Crystal record: Hf3Zr2C5 (C2/m)

The starting structure is that of HfC (Fm-3m), with 2/5 of the Hf replaced by Zr in one ordered arrangement.

We optimised the atoms and lattice with plane-wave PBE in VASP, keeping the symmetry. For comparison we relaxed it with the machine-learned potential PET-OMat-S.

Computing times, on virtual CPUs of a shared server
Method | k-points | One run
PBE (VASP) | 9×9×9 | 2.7 min on 4 CPUs
r2SCAN (VASP) | 9×9×9 | 3 min on 16 CPUs
PET-OMat-S | n/a | under 1 s on 1 CPU
One run is the wall time to compute the 10-atom cell from scratch, at fixed geometry with those k-points, plus any analysis of its bands, orbitals and charges, which differs between methods.

The density of states is a broadened average over interpolated bands, and can be 20% or more from the value at the Fermi level itself. The formation energy's elemental references include diamond-cubic C. The k-mesh alone can make changes of about 3% in the density of states, so its trend here is hardly resolved.

The crystal is monoclinic (C2/m). Its primitive cell in JSON:
{"lattice_angstrom": [[0.0, -3.3054, 0.0], [2.6982, 1.6527, 4.767], [-5.3935, 1.6527, 4.767]], "species": ["C", "C", "C", "C", "C", "Zr", "Zr", "Hf", "Hf", "Hf"], "fractional": [[0.3011, 0.9034, 0.6988], [0.902, 0.7034, 0.1006], [0.5, 0.5, 0.5], [0.098, 0.2966, 0.8994], [0.6989, 0.0966, 0.3012], [0.2998, 0.3995, 0.2001], [0.7002, 0.6005, 0.7999], [0.8998, 0.2002, 0.5994], [0.5, 0.0, 0.0], [0.1002, 0.7998, 0.4006]]}

At 0 K, PET-OMat-S finds no imaginary vibration in a supercell of 80 atoms.

Property | PBE | PET-OMat-S
Formation energy (eV/atom) | −0.975 | −0.968
Volume per atom (Å³) | 12.75 | 12.74
Bulk modulus (GPa) | n/a | 230
Density of states at E_F (states/eV per atom) | 0.14 | n/a

It has no band gap in PBE.